Relaxed structures: TaMoSe4

Biaxial strain was applied to a sheet of TaMoSe4 in its plane. Positive strain is tensile. Only the atoms relaxed in the strained cells.

A sheet of TaMoSe4, -2.4% biaxial strain in its plane, relaxed in PBEsol (GPAW):
6
Lattice="5.6727 0 0 0 3.2718 0 0 0 16.363" pbc="T T F"
Se 3.807 0 6.493
Se 0.92 1.636 6.472
Mo 0.032 0 8.181
Ta 2.805 1.636 8.181
Se 3.807 0 9.869
Se 0.92 1.636 9.89

A sheet of TaMoSe4, -1.2% biaxial strain in its plane, relaxed in PBEsol (GPAW):
6
Lattice="5.7424 0 0 0 3.312 0 0 0 16.363" pbc="T T F"
Se 3.854 0 6.508
Se 0.931 1.656 6.494
Mo 0.024 0 8.181
Ta 2.849 1.656 8.181
Se 3.854 0 9.855
Se 0.931 1.656 9.868

A sheet of TaMoSe4, +1.2% biaxial strain in its plane, relaxed in PBEsol (GPAW):
6
Lattice="5.8819 0 0 0 3.3925 0 0 0 16.363" pbc="T T F"
Se 3.943 0 6.524
Se 0.955 1.696 6.547
Mo 5.875 0 8.181
Ta 2.954 1.696 8.181
Se 3.943 0 9.839
Se 0.955 1.696 9.815

A sheet of TaMoSe4, +2.4% biaxial strain in its plane, relaxed in PBEsol (GPAW):
6
Lattice="5.9517 0 0 0 3.4327 0 0 0 16.363" pbc="T T F"
Se 3.991 0 6.537
Se 0.966 1.716 6.564
Mo 5.943 0 8.181
Ta 2.991 1.716 8.181
Se 3.991 0 9.825
Se 0.966 1.716 9.799
